Relaxed structures: TaNbN2

In TaNbN2, every N atom was replaced by C, P or As. Each began in the structure of TaNbN2, and the atoms and the lattice relaxed within its symmetry.

TaNbC2 (Pm), relaxed in r2SCAN (VASP):
{"group": "Pm", "cell": {"a": 5.175, "b": 3.018, "c": 9.287, "beta": 90.1}, "sites": [["C", "1a", 0.2424, 0, 0.7282], ["C", "1a", 0.3619, 0, 0.314], ["C", "1a", 0.3969, 0, 0.0122], ["C", "1a", 0.7428, 0, 0.7715], ["C", "1a", 0.8615, 0, 0.1859], ["C", "1a", 0.8986, 0, 0.4879], ["Nb", "1b", 0.0413, 0.5, 0.3335], ["Nb", "1b", 0.4714, 0.5, 0.841], ["Nb", "1b", 0.541, 0.5, 0.1665], ["Ta", "1a", 0.4853, 0, 0.5311], ["Ta", "1a", 0.9863, 0, 0.9694], ["Ta", "1b", 0.9706, 0.5, 0.6587]]}

TaNbC2 (Pm), relaxed in PBEsol (VASP):
{"group": "Pm", "cell": {"a": 5.073, "b": 3.022, "c": 9.222, "beta": 90.08}, "sites": [["C", "1a", 0.2348, 0, 0.7336], ["C", "1a", 0.3678, 0, 0.3125], ["C", "1a", 0.4029, 0, 0.013], ["C", "1a", 0.7344, 0, 0.7665], ["C", "1a", 0.8673, 0, 0.1874], ["C", "1a", 0.9046, 0, 0.487], ["Nb", "1b", 0.0456, 0.5, 0.3339], ["Nb", "1b", 0.4676, 0.5, 0.8425], ["Nb", "1b", 0.5452, 0.5, 0.166], ["Ta", "1a", 0.4809, 0, 0.5335], ["Ta", "1a", 0.9817, 0, 0.9669], ["Ta", "1b", 0.967, 0.5, 0.6572]]}

TaNbP2 (Pm), relaxed in PBEsol (VASP):
{"group": "Pm", "cell": {"a": 6.147, "b": 3.219, "c": 10.636, "beta": 90.02}, "sites": [["Nb", "1b", 0.0012, 0.5, 0.6646], ["Nb", "1b", 0.4994, 0.5, 0.1685], ["Nb", "1b", 0.5013, 0.5, 0.8348], ["P", "1a", 0.3055, 0, 0.3079], ["P", "1a", 0.3056, 0, 0.6963], ["P", "1a", 0.3887, 0, 0.0014], ["P", "1a", 0.8065, 0, 0.8039], ["P", "1a", 0.807, 0, 0.1921], ["P", "1a", 0.886, 0, 0.4984], ["Ta", "1a", 0.0009, 0, 0.9979], ["Ta", "1a", 0.4982, 0, 0.5021], ["Ta", "1b", 0.9995, 0.5, 0.3321]]}

TaNbAs2 (Pm), unstable to distortion according to a learned potential, relaxed in PBEsol (VASP):
{"group": "Pm", "cell": {"a": 6.44, "b": 3.28, "c": 11.147, "beta": 90.04}, "sites": [["As", "1a", 0.3063, 0, 0.6951], ["As", "1a", 0.3075, 0, 0.3101], ["As", "1a", 0.386, 0, 0.002], ["As", "1a", 0.8073, 0, 0.8051], ["As", "1a", 0.8091, 0, 0.19], ["As", "1a", 0.8833, 0, 0.4976], ["Nb", "1b", 0.0003, 0.5, 0.6642], ["Nb", "1b", 0.4998, 0.5, 0.1691], ["Nb", "1b", 0.5006, 0.5, 0.8352], ["Ta", "1a", 0.0013, 0, 0.9972], ["Ta", "1a", 0.4985, 0, 0.5029], ["Ta", "1b", 0.9999, 0.5, 0.3315]]}

TaNbC2 (Pm), held on the lattice of TaNbN2, relaxed in r2SCAN (VASP):
{"group": "Pm", "cell": {"a": 5.221, "b": 2.912, "c": 9.042, "beta": 90.0}, "sites": [["C", "1a", 0.2453, 0, 0.2726], ["C", "1a", 0.3578, 0, 0.6851], ["C", "1a", 0.3928, 0, 0.9859], ["C", "1a", 0.7449, 0, 0.2274], ["C", "1a", 0.8576, 0, 0.815], ["C", "1a", 0.8942, 0, 0.5139], ["Nb", "1b", 0.0416, 0.5, 0.669], ["Nb", "1b", 0.4734, 0.5, 0.1583], ["Nb", "1b", 0.5415, 0.5, 0.8313], ["Ta", "1a", 0.4887, 0, 0.4681], ["Ta", "1a", 0.9893, 0, 0.0319], ["Ta", "1b", 0.973, 0.5, 0.3417]]}

TaNbC2 (Pm), held on the lattice of TaNbN2, relaxed in PBEsol (VASP):
{"group": "Pm", "cell": {"a": 5.191, "b": 2.893, "c": 8.99, "beta": 90.0}, "sites": [["C", "1a", 0.105, 0, 0.4851], ["C", "1a", 0.1406, 0, 0.186], ["C", "1a", 0.258, 0, 0.7701], ["C", "1a", 0.606, 0, 0.0149], ["C", "1a", 0.6403, 0, 0.3139], ["C", "1a", 0.7571, 0, 0.7302], ["Nb", "1b", 0.4562, 0.5, 0.1689], ["Nb", "1b", 0.5272, 0.5, 0.8424], ["Nb", "1b", 0.9562, 0.5, 0.3308], ["Ta", "1a", 0.0124, 0, 0.9668], ["Ta", "1a", 0.5133, 0, 0.5332], ["Ta", "1b", 0.0276, 0.5, 0.6576]]}
